Relaxed structures: Sc4InGa

Films of Sc4InGa with (11-20) faces were cut to different thicknesses. Each has the bulk's composition, and bare surfaces. The in-plane lattice was held at the bulk's, and all atoms relaxed.

The (11-20) surface of Sc4InGa (P-6m2), 5.0 Å film, relaxed in PBE (VASP):
12
Lattice="6.2111 0 0 0 8.576 0 0 0 15.4757" pbc="T T F"
Sc 3.106 7.485 6.157
Sc 0 1.249 6.274
In 0 6.868 6.432
Sc 1.563 4.22 6.825
Sc 4.649 4.22 6.825
Ga 3.106 1.686 6.858
Ga 3.106 5.973 8.618
Sc 1.563 8.508 8.651
Sc 4.649 8.508 8.651
In 0 2.58 9.044
Sc 0 5.537 9.202
Sc 3.106 3.197 9.318

The (11-20) surface of Sc4InGa (P-6m2), 7.4 Å film, relaxed in PBE (VASP):
18
Lattice="6.2111 0 0 0 8.576 0 0 0 17.9514" pbc="T T F"
Sc 0 1.312 6.365
In 0 6.948 6.351
Sc 3.106 7.269 6.433
Sc 1.553 4.234 6.562
Sc 4.658 4.234 6.562
Ga 3.106 1.563 6.656
Sc 1.596 0.042 8.976
Sc 4.615 0.042 8.976
In 0 2.785 8.976
Sc 3.106 3.055 8.976
Sc 0 5.689 8.976
Ga 3.106 5.877 8.976
Ga 3.106 1.563 11.295
Sc 1.553 4.234 11.389
Sc 4.658 4.234 11.389
Sc 3.106 7.269 11.519
Sc 0 1.312 11.586
In 0 6.948 11.6

The (11-20) surface of Sc4InGa (P-6m2), 9.9 Å film, relaxed in PBE (VASP):
24
Lattice="6.2111 0 0 0 8.576 0 0 0 20.427" pbc="T T F"
Sc 0 1.33 6.291
In 0 6.949 6.356
Sc 3.106 7.223 6.381
Sc 1.576 4.22 6.584
Sc 4.635 4.22 6.584
Ga 3.106 1.583 6.729
Sc 1.569 0.048 8.806
Sc 4.643 0.048 8.806
In 0 2.82 8.93
Ga 3.106 5.773 8.864
Sc 0 5.688 8.999
Sc 3.106 2.978 9.17
Sc 3.106 7.266 11.257
Sc 0 1.4 11.428
In 0 7.107 11.497
Ga 3.106 1.485 11.563
Sc 1.569 4.336 11.621
Sc 4.643 4.336 11.621
Ga 3.106 5.871 13.698
Sc 1.576 8.508 13.843
Sc 4.635 8.508 13.843
Sc 3.106 2.935 14.046
In 0 2.661 14.071
Sc 0 5.618 14.136
